Crystal record: Hf4PdCu (Cmmm)

The starting structure is a calculated one from the Open Quantum Materials Database.

r2SCAN: meta-GGA DFT (VASP), gave the structure
MACE-MPA-0: machine-learned potential, relaxed for itself

Computing times, on virtual CPUs of a shared Intel Xeon server
Method | k-points | One run
r2SCAN (VASP) | 9×9×9 | not given
r2SCAN (GPAW) | 9×9×9 | 8.5 min on 8 CPUs
MS-PBEl (VASP) | 9×9×9 | not given
MACE-MPA-0 | n/a | under 1 s on 1 CPU
PBEsol+DMFT (w2dynamics) | 8×8×8 | not given
One run is the wall time to compute the 6-atom cell from scratch, at fixed geometry with those k-points, plus any analysis of its bands, orbitals and charges, which differs between methods. DMFT's k-points and times are for primitive cells, which can have fewer atoms, and one run covers its bands and all the iterations of its loop.

The density of states is a broadened average over interpolated bands, and can be 20% or more from the value at the Fermi level itself.

The crystal is orthorhombic (Cmmm). Its primitive cell in JSON:
{"lattice_angstrom": [[2.2426, -5.6316, 0.0], [2.2426, 5.6316, 0.0], [0.0, 0.0, 4.4801]], "species": ["Cu", "Pd", "Hf", "Hf", "Hf", "Hf"], "fractional": [[0.5, 0.5, 0.5], [0.0, 0.0, 0.0], [0.6573, 0.3427, 0.0], [0.3427, 0.6573, 0.0], [0.841, 0.159, 0.5], [0.159, 0.841, 0.5]]}

At 0 K, MACE-MPA-0 finds no imaginary vibration in a supercell of 48 atoms.

Property | Method and value
Formation energy (eV/atom) | r2SCAN gives −0.338, MACE-MPA-0 gives −0.339
Volume per atom (Å³) | r2SCAN gives 18.86, MACE-MPA-0 gives 19.22
Bulk modulus (GPa) | MACE-MPA-0 gives 131
Density of states within 0.4 eV of E_F (states/eV per atom) | r2SCAN gives 0.60

It has no band gap in r2SCAN. Dynamical mean-field theory (PBEsol+DMFT in w2dynamics; U = 5.1 eV and J = 0.7 eV on Pd d) describes the paramagnet at 600 K. Such results depend on U and J. The paramagnet is a Fermi liquid. It has a mass enhancement of 1.0 and no large unscreened d moment.